Relaxed structures: WMoRuCo5

The Mo and W atoms of WMoRuCo5 were arranged in different patterns on the sites that they share. All patterns used one cell of 24 atoms with 6 of these sites, and the atoms and the lattice relaxed.

WMoRuCo5 (Amm2), relaxed in r2SCAN:
{"group": "Amm2", "cell": {"a": 4.103, "b": 5.13, "c": 8.909}, "sites": [["Co", "2b", 0.5, 0, 0.8383], ["Co", "4d", 0, 0.2421, 0.9186], ["Co", "4e", 0.5, 0.2489, 0.0788], ["Mo", "2a", 0, 0, 0.6686], ["Ru", "2a", 0, 0, 0.16], ["W", "2b", 0.5, 0, 0.3382]]}

WMoRuCo5 (C2), relaxed in PBEsol:
{"group": "C2", "cell": {"a": 9.648, "b": 8.872, "c": 6.553, "beta": 96.51}, "sites": [["Co", "2b", 0, 0.6614, 0.5], ["Co", "4c", 0.0811, 0.0817, 0.1615], ["Co", "4c", 0.0825, 0.4211, 0.6653], ["Co", "4c", 0.084, 0.9211, 0.6683], ["Co", "4c", 0.0856, 0.5818, 0.171], ["Co", "4c", 0.1666, 0.1615, 0.8333], ["Co", "4c", 0.2475, 0.5817, 0.4955], ["Co", "4c", 0.2494, 0.9212, 0.9988], ["Mo", "2a", 0, 0.3321, 0], ["Mo", "4c", 0.1668, 0.6615, 0.8334], ["Ru", "2a", 0, 0.839, 0], ["Ru", "4c", 0.1667, 0.3396, 0.3323], ["W", "2b", 0, 0.1618, 0.5], ["W", "4c", 0.1667, 0.8316, 0.3335]]}

WMoRuCo5 (P1), relaxed in PBEsol:
24
Lattice="-4.0887 -5.1195 0 4.0889 -2.56 4.4375 -4.0889 2.5599 4.4374" pbc="T T T"
Co -4.091 -3.878 0.725
Co 0 -1.241 0.723
W -2.044 -2.558 1.437
Mo -4.09 -5.117 2.945
Ru -4.094 -2.56 3.015
Ru -0.001 -2.555 3.018
Co -6.132 -3.833 3.736
Co -2.048 -3.831 3.737
Co 2.047 -3.831 3.734
Co -6.132 -1.288 3.736
Co -2.047 -1.288 3.734
Co 2.046 -1.289 3.736
Co -4.087 -3.803 5.162
Co -0.001 -3.803 5.162
Co -4.089 -1.317 5.161
Co 0.002 -1.316 5.162
Mo -2.044 -5.121 5.873
Co -6.134 -2.559 5.873
Co -2.043 -2.56 5.872
Co 2.044 -2.56 5.872
W -2.045 0 5.873
W -4.088 -2.56 7.381
Mo 0.001 -2.561 7.379
Ru 0.006 -0.005 7.451
